Relaxed structures: Y8As3Te4S

The amount of Cl in Y8As3Te4S was varied, by putting it in place of one Te atom (site 2 of 2) in cells of 32 and 16 atoms. In each cell the atoms and the lattice relaxed.

Y8As3Te4S (R-3m), relaxed in PBEsol:
{"group": "R-3m", "cell": {"a": 8.216, "c": 20.915}, "sites": [["As", "9d", 0, 0.5, 0.5], ["S", "3b", 0, 0, 0.5], ["Te", "3a", 0, 0, 0], ["Te", "9e", 0, 0.5, 0], ["Y", "6c", 0, 0, 0.2394], ["Y", "18h", 0.0044, 0.5022, 0.238]]}

Y8As3Te4S (R-3m), relaxed in HSE06:
{"group": "R-3m", "cell": {"a": 8.3, "c": 21.102}, "sites": [["As", "9d", 0, 0.5, 0.5], ["S", "3b", 0, 0, 0.5], ["Te", "3a", 0, 0, 0], ["Te", "9e", 0, 0.5, 0], ["Y", "6c", 0, 0, 0.2389], ["Y", "18h", 0.0031, 0.5015, 0.2377]]}

Cl substituting for Te (site 2 of 2) in Y8As3Te4S (R-3m), 12.5% Cl, relaxed in r2SCAN:
{"group": "C2/m", "cell": {"a": 14.388, "b": 8.296, "c": 14.862, "beta": 108.75}, "sites": [["As", "4i", 0.2497, 0.5, 0.7486], ["As", "8j", 0.0002, 0.2497, 0.2515], ["Cl", "2c", 0, 0, 0.5], ["S", "4i", 0.2498, 0, 0.7488], ["Te", "2a", 0, 0, 0], ["Te", "2b", 0, 0.5, 0], ["Te", "2d", 0, 0.5, 0.5], ["Te", "4e", 0.25, 0.25, 0], ["Te", "4f", 0.25, 0.25, 0.5], ["Y", "4i", 0.1195, 0.5, 0.8574], ["Y", "4i", 0.1197, 0, 0.358], ["Y", "4i", 0.1202, 0, 0.8552], ["Y", "4i", 0.1204, 0.5, 0.3566], ["Y", "8j", 0.1322, 0.2519, 0.1442], ["Y", "8j", 0.1327, 0.248, 0.6439]]}

Cl substituting for Te (site 2 of 2) in Y8As3Te4S (R-3m), 12.5% Cl, relaxed in PBEsol:
{"group": "C2/m", "cell": {"a": 14.19, "b": 8.18, "c": 14.663, "beta": 108.75}, "sites": [["As", "4i", 0.2492, 0.5, 0.7473], ["As", "8j", 0.0003, 0.2497, 0.2514], ["Cl", "2c", 0, 0, 0.5], ["S", "4i", 0.2497, 0, 0.7489], ["Te", "2a", 0, 0, 0], ["Te", "2b", 0, 0.5, 0], ["Te", "2d", 0, 0.5, 0.5], ["Te", "4e", 0.25, 0.25, 0], ["Te", "4f", 0.25, 0.25, 0.5], ["Y", "4i", 0.1194, 0, 0.3598], ["Y", "4i", 0.1199, 0.5, 0.858], ["Y", "4i", 0.1212, 0, 0.8558], ["Y", "4i", 0.1216, 0.5, 0.3573], ["Y", "8j", 0.132, 0.2452, 0.6424], ["Y", "8j", 0.1327, 0.2529, 0.144]]}

Cl substituting for Te (site 2 of 2) in Y8As3Te4S (R-3m), 25% Cl, relaxed in r2SCAN:
16
Lattice="4.1246 7.1641 -0.0102 4.1246 -7.1641 0.0102 -4.1246 -2.3781 -7.0332" pbc="T T T"
Y 2.043 -3.598 -4.989
Y 0 0.016 -5.021
Y 4.125 0.039 -4.992
Y 2.082 3.566 -4.999
S 0 -4.771 -3.512
As -2.062 -1.189 -3.517
As 2.062 -1.189 -3.517
As 0 2.393 -3.522
Y 2.043 -5.944 -2.034
Y 0 -2.417 -2.041
Y 4.125 -2.394 -2.012
Y 2.082 1.22 -2.045
Te 2.062 -3.582 0.005
Te 0 0 0
Cl 4.125 0 0
Te 2.062 3.582 -0.005

Cl substituting for Te (site 2 of 2) in Y8As3Te4S (R-3m), 25% Cl, relaxed in PBEsol:
16
Lattice="4.0664 7.0656 -0.0076 4.0664 -7.0656 0.0076 -4.0664 -2.3477 -6.9376" pbc="T T T"
Y 0 0.006 -4.973
Y 1.993 -3.551 -4.94
Y 4.066 0.051 -4.936
Y 2.073 3.515 -4.948
S 0 -4.707 -3.465
As -2.033 -1.174 -3.469
As 2.033 -1.174 -3.469
As 0 2.359 -3.473
Y 1.993 -5.863 -1.99
Y 0 -2.399 -2.002
Y 4.066 -2.354 -1.964
Y 2.073 1.203 -1.997
Te 2.033 -3.533 0.004
Te 0 0 0
Cl 4.066 0 0
Te 2.033 3.533 -0.004

Cl substituting for Te (site 2 of 2) in Y8As3Te4S (R-3m), 25% Cl, relaxed in HSE06:
16
Lattice="4.11 7.1366 -0.01 4.11 -7.1366 0.01 -4.11 -2.3691 -7.0219" pbc="T T T"
Y 2.036 -3.587 -4.978
Y 0 0.018 -5.012
Y 4.11 0.041 -4.983
Y 2.074 3.55 -4.988
S 0 -4.753 -3.506
As -2.055 -1.185 -3.511
As 2.055 -1.185 -3.511
As 0 2.384 -3.516
Y 2.036 -5.919 -2.034
Y 0 -2.41 -2.039
Y 4.11 -2.387 -2.01
Y 2.074 1.218 -2.044
Te 2.055 -3.568 0.005
Te 0 0 0
Cl 4.11 0 0
Te 2.055 3.568 -0.005
